Relaxed structures: TaAsP

Films of TaAsP with (100) faces were cut to different thicknesses. Each has the bulk's composition, and bare surfaces. Indices refer to the conventional cell of the ordered crystal (C2/m). The in-plane lattice was held at the bulk's, and all atoms relaxed.

The (100) surface of TaAsP (C2/m), 4.0 Å film, relaxed in PBEsol (GPAW):
6
Lattice="7.65 0 0 0 3.2989 0 0 0 15.458" pbc="T T F"
P 0.709 1.649 6.163
As 4.454 0 6.792
Ta 7.307 0 7.676
Ta 2.514 1.649 7.782
As 5.366 1.649 8.666
P 1.461 0 9.295

The (100) surface of TaAsP (C2/m), 8.0 Å film, relaxed in PBEsol (GPAW):
12
Lattice="7.65 0 0 0 3.2989 0 0 0 19.437" pbc="T T F"
P 0.956 1.649 6.218
As 3.97 0 6.523
Ta 7.321 0 7.449
Ta 2.607 1.649 8.215
As 5.31 1.649 8.151
P 0.891 0 9.465
P 3.45 0 9.972
Ta 1.734 1.649 11.222
As 6.681 1.649 11.286
Ta 4.67 0 11.988
As 0.371 0 12.914
P 3.385 1.649 13.219

The (100) surface of TaAsP (C2/m), 11.9 Å film, relaxed in PBEsol (GPAW):
18
Lattice="7.65 0 0 0 3.2989 0 0 0 23.4159" pbc="T T F"
P 1.057 1.649 6.606
As 4.239 0 6.706
Ta 6.985 0 7.091
Ta 2.938 1.649 8.453
As 5.553 1.649 8.519
P 1.015 0 8.972
P 3.389 0 10.439
As 6.409 1.649 10.85
Ta 1.429 1.649 10.967
Ta 5.083 0 12.449
As 0.103 0 12.565
P 3.122 1.649 12.976
P 5.497 1.649 14.444
As 0.959 0 14.897
Ta 3.574 0 14.963
Ta 7.177 1.649 16.325
As 2.273 1.649 16.71
P 5.454 0 16.81

The (100) surface of TaAsP (C2/m), 15.9 Å film, relaxed in PBEsol (GPAW):
24
Lattice="7.65 0 0 0 3.2989 0 0 0 27.3949" pbc="T T F"
P 1.064 1.649 6.564
As 4.247 0 6.684
Ta 7.01 0 7.099
Ta 2.934 1.649 8.436
As 5.55 1.649 8.519
P 1.018 0 8.987
P 3.398 0 10.44
As 6.4 1.649 10.831
Ta 1.436 1.649 10.962
Ta 5.11 0 12.463
As 0.114 0 12.56
P 3.146 1.649 12.942
P 5.536 1.649 14.453
As 0.918 0 14.835
Ta 3.572 0 14.932
Ta 7.247 1.649 16.433
As 2.283 1.649 16.563
P 5.284 0 16.955
P 0.014 0 18.408
As 3.133 1.649 18.876
Ta 5.748 1.649 18.958
Ta 1.672 0 20.295
As 4.435 0 20.711
P 7.619 1.649 20.831
